Relaxed structures: Y2Al5In

In Y2Al5In, every Al atom was replaced by Ga, Sn, Tl or Pb. Each began in the structure of Y2Al5In, and the atoms and the lattice relaxed within its symmetry.

Y2Al5In (I4/mmm), relaxed in r2SCAN+SOC:
{"group": "I4/mmm", "cell": {"a": 6.117, "c": 8.555}, "sites": [["Al", "2a", 0, 0, 0], ["Al", "8f", 0.25, 0.25, 0.25], ["In", "2b", 0, 0, 0.5], ["Y", "4c", 0, 0.5, 0]]}

Y2InPb5 (I4/mmm), relaxed in r2SCAN+SOC:
{"group": "I4/mmm", "cell": {"a": 6.913, "c": 9.349}, "sites": [["In", "2b", 0, 0, 0.5], ["Pb", "2a", 0, 0, 0], ["Pb", "8f", 0.25, 0.25, 0.25], ["Y", "4c", 0, 0.5, 0]]}

Y2InGa5 (I4/mmm), held on the lattice of Y2Al5In, relaxed in PBE:
{"group": "I4/mmm", "cell": {"a": 6.147, "c": 8.59}, "sites": [["Ga", "2a", 0, 0, 0], ["Ga", "8f", 0.25, 0.25, 0.25], ["In", "2b", 0, 0, 0.5], ["Y", "4c", 0, 0.5, 0]]}
